Cubic SnSiS4 from first principles

This crystal was modelled from SnSiO4 (F-43m; itself made from SiO2 by substitution) by replacing O by S.

PBE: plane-wave DFT (Quantum ESPRESSO), gave the structure
MACE-MPA-0: machine-learned potential, relaxed for itself

Computing times, on virtual CPUs of a shared server
Method | k-points | One run
PBE (Quantum ESPRESSO) | 6×6×6 | 2.9 min on 2 CPUs
MACE-MPA-0 | n/a | under 1 s on 1 CPU
One run is the wall time to compute the 6-atom cell from scratch, at fixed geometry with those k-points, plus any analysis of its bands, orbitals and charges, which differs between methods.

A machine-learned potential finds that this structure, once disturbed, distorts and gains at least 578 meV per atom. The density of states is a broadened average over interpolated bands, and can be 20% or more from the value at the Fermi level itself. The formation energy's elemental references include the S8 molecule.

The crystal is cubic (F-43m). Its primitive cell in JSON:
{"lattice_angstrom": [[0.0, 5.3206, 5.3206], [5.3206, 0.0, 5.3206], [5.3206, 5.3206, 0.0]], "species": ["S", "S", "S", "S", "Si", "Sn"], "fractional": [[0.3846, 0.3846, 0.3846], [0.8463, 0.3846, 0.3846], [0.3846, 0.8463, 0.3846], [0.3846, 0.3846, 0.8463], [0.5, 0.5, 0.5], [0.25, 0.25, 0.25]]}

Property | Method and value
Formation energy (eV/atom) | PBE gives 0.142, MACE-MPA-0 gives −0.002
Volume per atom (Å³) | PBE gives 50.21, MACE-MPA-0 gives 51.29
Density of states at E_F (states/eV per atom) | PBE gives 1.11
Highest phonon at Γ (cm⁻¹) | MACE-MPA-0 gives 392

It has no band gap in PBE, and the states at the Fermi level are mainly S p. Local-orbital revPBE in the program SIESTA disagrees on the density of states at E_F, giving 1.61 states/eV per atom.

At 0 K, local-orbital revPBE in the program SIESTA finds it unstable, with imaginary vibration at the zone centre (down to 152i cm⁻¹). In PBE it is unstable against its elements.